Crystal record: CaPd2Sn (P63/mmc)

The starting structure is a calculated one from the Open Quantum Materials Database.

Method
The geometry is from r2SCAN (our DFT code, 500 eV cutoff) under symmetry constraints. Single-point runs followed with the hybrid HSE06 (our DFT code). Values from PBEsol (our DFT code) and the machine-learned potential SevenNet-0 follow a separate relaxation.

Computing times, on virtual CPUs of a shared AMD EPYC server
Method | k-points | One run
r2SCAN (our DFT code) | 9×9×4 | 46 s on 1 CPU
r2SCAN (VASP) | 9×9×4 | not given
PBEsol (our DFT code) | 9×9×4 | 30 s on 1 CPU
r2SCAN+D3(BJ)-ATM (our DFT code) | 9×9×4 | 32 s on 1 CPU
SCAN+rVV10 (VASP) | 9×9×4 | not given
HSE06 (our DFT code) | 9×9×4 | 48 s on 8 CPUs
HSE12 (our DFT code) | 9×9×4 | 44 s on 8 CPUs
SevenNet-0 | n/a | under 1 s on 1 CPU
One run is the wall time to compute the 8-atom cell from scratch, at fixed geometry with those k-points, plus any analysis of its bands, orbitals and charges, which differs between methods.

HSE06 tends to make a metal's bands too wide and its moments too large, so a GGA is often nearer to measurement. The density of states is a broadened average over interpolated bands, and can be 20% or more from the value at the Fermi level itself.

Structure
The crystal is hexagonal, P63/mmc (No. 194), with a = 4.566 Å, c = 9.207 Å. Its sites are Ca 2c (1/3, 2/3, 1/4); Pd 4f (2/3, 1/3, 0.072); Sn 2a (0, 0, 0).

Stability
At 0 K, PBEsol finds no imaginary vibration at the zone centre.

Properties
Formation energy (eV/atom): r2SCAN gives −0.755, PBEsol gives −0.742, SevenNet-0 gives −0.765
Volume per atom (Å³): r2SCAN gives 20.78, PBEsol gives 20.13, SevenNet-0 gives 21.05
Bulk modulus (GPa): PBEsol gives 74, SevenNet-0 gives 71
Density of states at E_F (states/eV per atom): r2SCAN gives 0.54, HSE06 gives 0.45, PBEsol gives 0.57
Shear modulus (GPa): PBEsol gives 35, SevenNet-0 gives 25
Debye temperature from elasticity (K): PBEsol gives 260, SevenNet-0 gives 225
Highest phonon at Γ (cm⁻¹): PBEsol gives 219, SevenNet-0 gives 166

It has no band gap in r2SCAN, and the states at the Fermi level are mainly Sn p and Pd d. It has none in HSE06 or HSE12 either.